Relaxed structures: WMoN2

Films of WMoN2 with (11-20) faces were cut to different thicknesses. Each has the bulk's composition, and bare surfaces. Indices refer to the conventional cell of the ordered crystal (P63/mmc). The in-plane lattice was held at the bulk's, and all atoms relaxed.

WMoN2 (P63/mmc), relaxed in LDA (Quantum ESPRESSO):
{"group": "P6_3/mmc", "cell": {"a": 2.815, "c": 11.351}, "sites": [["Mo", "2b", 0, 0, 0.25], ["N", "4f", "1/3", "2/3", 0.1283], ["W", "2a", 0, 0, 0]]}

The (11-20) surface of WMoN2 (P63/mmc), 4.2 Å film, relaxed in LDA (Quantum ESPRESSO):
24
Lattice="11.3508 0 0 0 4.875 0 0 0 15.8199" pbc="T T F"
N 7.036 0.866 6.568
N 9.99 0.866 6.568
N 1.361 4.009 6.568
N 4.315 4.009 6.568
Mo 8.513 2.269 6.709
W 0 2.438 6.672
W 5.675 2.438 6.672
Mo 2.838 2.606 6.709
W 0 0 7.91
W 5.675 0 7.91
Mo 8.513 0.018 7.91
N 1.396 1.545 7.91
N 4.28 1.545 7.91
N 7.071 3.33 7.91
N 9.955 3.33 7.91
Mo 2.838 4.857 7.91
Mo 8.513 2.269 9.111
W 0 2.438 9.148
W 5.675 2.438 9.148
Mo 2.838 2.606 9.111
N 7.036 0.866 9.252
N 9.99 0.866 9.252
N 1.361 4.009 9.252
N 4.315 4.009 9.252

The (11-20) surface of WMoN2 (P63/mmc), 5.6 Å film, relaxed in LDA (Quantum ESPRESSO):
32
Lattice="11.3508 0 0 0 4.875 0 0 0 17.2299" pbc="T T F"
N 7.052 0.891 6.61
N 9.974 0.891 6.61
Mo 8.513 2.351 6.636
Mo 2.838 2.524 6.636
N 1.377 3.984 6.61
N 4.299 3.984 6.61
W 0 2.438 6.757
W 5.675 2.438 6.757
W 0 0 7.85
W 5.675 0 7.85
N 1.509 1.542 7.844
N 4.166 1.542 7.844
N 7.185 3.333 7.844
N 9.841 3.333 7.844
Mo 8.513 0.081 7.864
Mo 2.838 4.794 7.864
N 7.185 0.896 9.385
N 9.841 0.896 9.385
W 0 2.438 9.38
Mo 2.838 2.356 9.366
W 5.675 2.438 9.38
Mo 8.513 2.519 9.366
N 1.509 3.979 9.385
N 4.166 3.979 9.385
W 0 0 10.473
W 5.675 0 10.473
Mo 2.838 0.087 10.594
N 1.377 1.546 10.62
N 4.299 1.546 10.62
N 7.052 3.329 10.62
N 9.974 3.329 10.62
Mo 8.513 4.788 10.594

The (11-20) surface of WMoN2 (P63/mmc), 7.0 Å film, relaxed in LDA (Quantum ESPRESSO):
40
Lattice="11.3508 0 0 0 4.875 0 0 0 18.6399" pbc="T T F"
N 7.059 0.884 6.579
N 9.967 0.884 6.579
Mo 8.513 2.326 6.618
Mo 2.838 2.549 6.618
N 1.384 3.991 6.579
N 4.292 3.991 6.579
W 0 2.438 6.682
W 5.675 2.438 6.682
W 0 0 7.841
W 5.675 0 7.841
Mo 8.513 0.036 7.849
Mo 2.838 4.839 7.849
N 1.481 1.589 7.89
N 4.194 1.589 7.89
N 7.156 3.287 7.89
N 9.87 3.287 7.89
N 7.143 0.826 9.32
N 9.883 0.826 9.32
W 0 2.438 9.32
Mo 2.838 2.381 9.32
W 5.675 2.438 9.32
Mo 8.513 2.494 9.32
N 1.468 4.049 9.32
N 4.207 4.049 9.32
N 1.481 1.589 10.749
N 4.194 1.589 10.749
N 7.156 3.287 10.749
N 9.87 3.287 10.749
W 0 0 10.799
W 5.675 0 10.799
Mo 8.513 0.036 10.791
Mo 2.838 4.839 10.791
Mo 8.513 2.326 12.022
W 0 2.438 11.958
W 5.675 2.438 11.958
Mo 2.838 2.549 12.022
N 7.059 0.884 12.06
N 9.967 0.884 12.06
N 1.384 3.991 12.06
N 4.292 3.991 12.06
